Relaxed structures: InGa2AlO6

In InGa2AlO6, every O atom was replaced by S or Se. Each began in the structure of InGa2AlO6, and the atoms and the lattice relaxed within its symmetry.

InGa2AlS6 (R3), relaxed in LDA (VASP):
{"group": "R3", "cell": {"a": 6.167, "c": 16.634}, "sites": [["Al", "3a", 0, 0, 0.8466], ["Ga", "3a", 0, 0, 0.1497], ["Ga", "3a", 0, 0, 0.3573], ["In", "3a", 0, 0, 0.6382], ["S", "9b", 0.0285, 0.359, 0.42], ["S", "9b", 0.0536, 0.6964, 0.916]]}

InGa2AlSe6 (R3), relaxed in LDA (VASP):
{"group": "R3", "cell": {"a": 6.515, "c": 17.575}, "sites": [["Al", "3a", 0, 0, 0.8465], ["Ga", "3a", 0, 0, 0.1507], ["Ga", "3a", 0, 0, 0.3581], ["In", "3a", 0, 0, 0.6384], ["Se", "9b", 0.0287, 0.3615, 0.4192], ["Se", "9b", 0.0529, 0.695, 0.9162]]}
